Trigonal Hf2Sn3Te10 from first principles

This crystal was derived from Hf2Sn3S10 (P-3m1; itself made from SnS2 by substitution) by replacing S by Te.

How was it computed?
Structure relaxed by r2SCAN+D3(BJ) in the program VASP. Also run on that structure: MS-B86bl (VASP) and revTPSS (VASP). Relaxed separately: rev-vdW-DF2 (VASP).

Computing times, on virtual CPUs of a shared Intel Xeon server
Method | k-points | One run
r2SCAN+D3(BJ) (VASP) | 8×8×1 | not given
r2SCAN+D3(BJ) (GPAW) | 8×8×1 | 34 min on 8 CPUs
rev-vdW-DF2 (VASP) | 8×8×1 | not given
MS-B86bl (VASP) | 8×8×1 | not given
revTPSS (VASP) | 8×8×1 | not given
One run is the wall time to compute the 15-atom cell from scratch, at fixed geometry with those k-points, plus any analysis of its bands, orbitals and charges, which differs between methods.

MS-B86bl is a meta-GGA “made simple”, meant for molecules on metals. The density of states is a broadened average over interpolated bands, and can be 20% or more from the value at the Fermi level itself.

Where are the atoms?
The crystal is trigonal (P-3m1). Its primitive cell in extended XYZ format, in Å:
15
Lattice="4.0513 0 0 -2.0257 3.5086 0 0 0 33.8526" pbc="T T T"
Te 0 2.339 28.797
Te 2.026 1.17 32.086
Te 0 2.339 1.767
Te 2.026 1.17 5.056
Te 0 2.339 8.472
Te 2.026 1.17 11.772
Te 0 2.339 15.32
Te 2.026 1.17 18.533
Te 0 2.339 22.081
Te 2.026 1.17 25.381
Sn 0 0 0
Sn 0 0 13.543
Sn 0 0 20.31
Hf 0 0 27.089
Hf 0 0 6.764

What does the calculation predict?
Property | Method and value
Formation energy (eV/atom) | r2SCAN+D3(BJ) gives −0.472, rev-vdW-DF2 gives −0.371
Volume per atom (Å³) | r2SCAN+D3(BJ) gives 32.08, rev-vdW-DF2 gives 31.29
Density of states within 0.4 eV of E_F (states/eV per atom) | r2SCAN+D3(BJ) gives 0.29, rev-vdW-DF2 gives 0.47, MS-B86bl gives 0.36, revTPSS gives 0.38

It has no band gap in r2SCAN+D3(BJ), and the states at the Fermi level are mainly Te p.